Computed properties of ZrSc2Pt3Pd3In3 (Imm2)

ZrSc2Pt3Pd3In3 was modelled from ScPtPdIn (F-43m) by replacing 33.3% of the Sc by Zr in an ordered pattern.

How was it computed?
We optimised the atoms and lattice with plane-wave r2SCAN in our DFT code, keeping the symmetry. For comparison we relaxed it with the hybrid HSE06 (our DFT code), PBEsol (our DFT code) and the machine-learned potential MACE-MPA-0.

Computing times, on virtual CPUs of a shared AMD EPYC server
Method | k-points | One run
r2SCAN (our DFT code) | 7×7×7 | 4.4 min on 1 CPU
PBEsol (our DFT code) | 7×7×7 | 2.7 min on 1 CPU
LAK (VASP) | 7×7×7 | not given
HSE06 (our DFT code) | 7×7×7 | 1.9 min on 16 CPUs
MACE-MPA-0 | n/a | under 1 s on 1 CPU
One run is the wall time to compute the 12-atom cell from scratch, at fixed geometry with those k-points, plus any analysis of its bands, orbitals and charges, which differs between methods.

HSE06 tends to make a metal's bands too wide and its moments too large, so a GGA is often nearer to measurement. The density of states is a broadened average over interpolated bands, and can be 20% or more from the value at the Fermi level itself.

What does the calculation predict?
Property | r2SCAN | HSE06 | PBEsol | MACE-MPA-0
Formation energy (eV/atom) | −0.951 | −1.057 | −0.879 | −0.863
Volume per atom (Å³) | 17.62 | 17.63 | 17.27 | 18.09
Bulk modulus (GPa) | n/a | n/a | 155 | 122
Density of states within 0.4 eV of E_F (states/eV per atom) | 0.49 | 0.40 | 0.52 | n/a
Shear modulus (GPa) | n/a | n/a | 38 | 27
Debye temperature from elasticity (K) | n/a | n/a | 237 | 201

It has no band gap in r2SCAN. It has none in HSE06 either.

What is known of its stability?
At 0 K, r2SCAN finds no imaginary vibration at the zone centre.

Where are the atoms?
{"space_group": "Imm2 (No. 44)", "abc_angstrom": [4.638, 13.916, 6.552], "angles": [90, 90, 90], "sites": [["Zr", "2a", 0, 0, 0.9998], ["Sc", "4d", 0, 0.3338, 0], ["Pd", "2b", 0.5, 0, 0.2491], ["Pd", "4d", 0, 0.1669, 0.7505], ["In", "2a", 0, 0, 0.5013], ["In", "4d", 0, 0.3312, 0.4994], ["Pt", "2b", 0, 0.5, 0.2559], ["Pt", "4d", 0, 0.1652, 0.2472]]}